PtCoSi2 (Pmc21)

PtCoSi2 was built from PtPdSi2 (Pmc21; itself made from PtSi by substitution) by replacing Pd by Co.

PBEsol: plane-wave DFT, gave the structure
MACE-MPA-0: machine-learned potential, relaxed for itself

Computing times, on virtual CPUs of a shared Intel Xeon (Granite Rapids) server
Method | k-points | One run
PBEsol | 10×6×7 | 3 min on 1 CPU
r2SCAN | 10×6×7 | 2.8 min on 1 CPU
MACE-MPA-0 | n/a | under 1 s on 1 CPU
One run is the wall time to compute the 8-atom cell from scratch, at fixed geometry with those k-points, plus any analysis of its bands, orbitals and charges, which differs between methods.

The density of states is a broadened average over interpolated bands, and can be 20% or more from the value at the Fermi level itself. The properties listed below are for a state with no moment on Co.

The crystal is orthorhombic, Pmc21 (No. 26), with a = 3.361 Å, b = 5.893 Å, c = 5.272 Å. Its sites are Si 2b (1/2, 0.144, 0.184), 2a (0, 0.697, 0.323); Co 2a (0, 0.048, 0.494); Pt 2b (1/2, 0.435, 0.498).

Property | PBEsol | MACE-MPA-0
Formation energy (eV/atom) | −0.721 | −0.627
Volume per atom (Å³) | 13.05 | 13.44
Bulk modulus (GPa) | n/a | 187
Density of states at E_F (states/eV per atom) | 0.23 | n/a

It has no band gap in PBEsol, and the states at the Fermi level are mainly Co d and Si p.

At 0 K, MACE-MPA-0 finds no imaginary vibration in a supercell of 32 atoms.